Relaxed structures: Mg3Zn5S7Se

One point defect at a time was put into Mg3Zn5S7Se: Mg vacancy (site 1 of 3); Zn vacancy (site 1 of 5); Mg-on-Zn antisite (site 1 of 5). The perfect cell has 48 atoms. Its lattice was held, and the atoms relaxed.

A neutral Mg vacancy (site 1 of 3) in Mg3Zn5S7Se (P3m1), 48-atom cell, spin-polarized, relaxed in r2SCAN (VASP):
{"group": "P31m", "cell": {"a": 6.758, "c": 25.543}, "sites": [["Mg", "2b", "1/3", "2/3", 0.1269], ["Mg", "3c", 0, 0.6667, 0.7451], ["Mg", "3c", 0, 0.6697, 0.2535], ["S", "1a", 0, 0, 0.2211], ["S", "1a", 0, 0, 0.7124], ["S", "2b", "1/3", "2/3", 0.2218], ["S", "2b", "1/3", "2/3", 0.7124], ["S", "3c", 0, 0.3334, 0.4716], ["S", "3c", 0, 0.6667, 0.592], ["S", "3c", 0, 0.6668, 0.3506], ["S", "3c", 0, 0.6672, 0.8416], ["S", "3c", 0, 0.6732, 0.0929], ["Se", "3c", 0, 0.3342, 0.9669], ["Zn", "1a", 0, 0, 0.6206], ["Zn", "2b", "1/3", "2/3", 0.6206], ["Zn", "3c", 0, 0.3329, 0.3792], ["Zn", "3c", 0, 0.3347, 0.8706], ["Zn", "3c", 0, 0.6667, 0.4999], ["Zn", "3c", 0, 0.6695, 0.005]]}

A neutral Mg vacancy (site 1 of 3) in Mg3Zn5S7Se (P3m1), 48-atom cell, spin-polarized, relaxed in PBEsol (VASP) (doubtful):
{"group": "P31m", "cell": {"a": 6.73, "c": 25.481}, "sites": [["Mg", "2b", "1/3", "2/3", 0.1257], ["Mg", "3c", 0, 0.6667, 0.7451], ["Mg", "3c", 0, 0.6717, 0.2536], ["S", "1a", 0, 0, 0.2195], ["S", "1a", 0, 0, 0.7115], ["S", "2b", "1/3", "2/3", 0.2213], ["S", "2b", "1/3", "2/3", 0.7115], ["S", "3c", 0, 0.3334, 0.4718], ["S", "3c", 0, 0.6667, 0.5915], ["S", "3c", 0, 0.6668, 0.3513], ["S", "3c", 0, 0.6671, 0.842], ["S", "3c", 0, 0.6883, 0.0937], ["Se", "3c", 0, 0.3334, 0.9671], ["Zn", "1a", 0, 0, 0.6198], ["Zn", "2b", "1/3", "2/3", 0.6198], ["Zn", "3c", 0, 0.3331, 0.3795], ["Zn", "3c", 0, 0.3343, 0.8708], ["Zn", "3c", 0, 0.6667, 0.4995], ["Zn", "3c", 0, 0.6673, 0.0064]]}

A neutral Zn vacancy (site 1 of 5) in Mg3Zn5S7Se (P3m1), 48-atom cell, spin-polarized, relaxed in r2SCAN (VASP):
{"group": "P31m", "cell": {"a": 6.758, "c": 25.543}, "sites": [["Mg", "3c", 0, 0.3326, 0.2578], ["Mg", "3c", 0, 0.3332, 0.744], ["Mg", "3c", 0, 0.6668, 0.1276], ["S", "1a", 0, 0, 0.472], ["S", "2b", "1/3", "2/3", 0.4729], ["S", "3c", 0, 0.3322, 0.5909], ["S", "3c", 0, 0.3332, 0.8406], ["S", "3c", 0, 0.3334, 0.0929], ["S", "3c", 0, 0.3447, 0.353], ["S", "3c", 0, 0.6664, 0.7111], ["S", "3c", 0, 0.6667, 0.2225], ["Se", "1a", 0, 0, 0.9664], ["Se", "2b", "1/3", "2/3", 0.9663], ["Zn", "1a", 0, 0, 0.87], ["Zn", "2b", "1/3", "2/3", 0.3808], ["Zn", "2b", "1/3", "2/3", 0.8698], ["Zn", "3c", 0, 0.3314, 0.4983], ["Zn", "3c", 0, 0.3335, 0.0025], ["Zn", "3c", 0, 0.6664, 0.6191]]}

A neutral Zn vacancy (site 1 of 5) in Mg3Zn5S7Se (P3m1), 48-atom cell, spin-polarized, relaxed in PBEsol (VASP):
{"group": "P31m", "cell": {"a": 6.73, "c": 25.481}, "sites": [["Mg", "3c", 0, 0.333, 0.2593], ["Mg", "3c", 0, 0.3332, 0.7439], ["Mg", "3c", 0, 0.6668, 0.1278], ["S", "1a", 0, 0, 0.4704], ["S", "2b", "1/3", "2/3", 0.4732], ["S", "3c", 0, 0.3325, 0.5908], ["S", "3c", 0, 0.3333, 0.8408], ["S", "3c", 0, 0.3334, 0.092], ["S", "3c", 0, 0.341, 0.3546], ["S", "3c", 0, 0.6664, 0.7105], ["S", "3c", 0, 0.6668, 0.2228], ["Se", "1a", 0, 0, 0.9658], ["Se", "2b", "1/3", "2/3", 0.9657], ["Zn", "1a", 0, 0, 0.8694], ["Zn", "2b", "1/3", "2/3", 0.381], ["Zn", "2b", "1/3", "2/3", 0.8693], ["Zn", "3c", 0, 0.3282, 0.4982], ["Zn", "3c", 0, 0.3334, 0.0021], ["Zn", "3c", 0, 0.6667, 0.6188]]}

A neutral Mg-on-Zn antisite (site 1 of 5) in Mg3Zn5S7Se (P3m1), 48-atom cell, relaxed in r2SCAN (VASP):
{"group": "P31m", "cell": {"a": 6.758, "c": 25.543}, "sites": [["Mg", "1a", 0, 0, 0.3805], ["Mg", "3c", 0, 0.3335, 0.7458], ["Mg", "3c", 0, 0.336, 0.2543], ["Mg", "3c", 0, 0.6671, 0.1253], ["S", "1a", 0, 0, 0.4752], ["S", "2b", "1/3", "2/3", 0.4723], ["S", "3c", 0, 0.3333, 0.8417], ["S", "3c", 0, 0.3336, 0.092], ["S", "3c", 0, 0.3344, 0.5928], ["S", "3c", 0, 0.3436, 0.35], ["S", "3c", 0, 0.6669, 0.7128], ["S", "3c", 0, 0.6686, 0.2208], ["Se", "1a", 0, 0, 0.9666], ["Se", "2b", "1/3", "2/3", 0.9665], ["Zn", "1a", 0, 0, 0.8707], ["Zn", "2b", "1/3", "2/3", 0.3807], ["Zn", "2b", "1/3", "2/3", 0.8707], ["Zn", "3c", 0, 0.3334, 0.001], ["Zn", "3c", 0, 0.3351, 0.5014], ["Zn", "3c", 0, 0.6675, 0.6213]]}

A neutral Mg-on-Zn antisite (site 1 of 5) in Mg3Zn5S7Se (P3m1), 48-atom cell, relaxed in PBEsol (VASP):
{"group": "P31m", "cell": {"a": 6.73, "c": 25.481}, "sites": [["Mg", "1a", 0, 0, 0.3811], ["Mg", "3c", 0, 0.3335, 0.7458], ["Mg", "3c", 0, 0.3362, 0.2548], ["Mg", "3c", 0, 0.6671, 0.125], ["S", "1a", 0, 0, 0.4761], ["S", "2b", "1/3", "2/3", 0.4727], ["S", "3c", 0, 0.3334, 0.8418], ["S", "3c", 0, 0.3337, 0.0912], ["S", "3c", 0, 0.3344, 0.593], ["S", "3c", 0, 0.3451, 0.3506], ["S", "3c", 0, 0.6669, 0.7123], ["S", "3c", 0, 0.6689, 0.2206], ["Se", "1a", 0, 0, 0.966], ["Se", "2b", "1/3", "2/3", 0.966], ["Zn", "1a", 0, 0, 0.8703], ["Zn", "2b", "1/3", "2/3", 0.3812], ["Zn", "2b", "1/3", "2/3", 0.8703], ["Zn", "3c", 0, 0.3334, 0.0005], ["Zn", "3c", 0, 0.3352, 0.5019], ["Zn", "3c", 0, 0.6674, 0.6213]]}
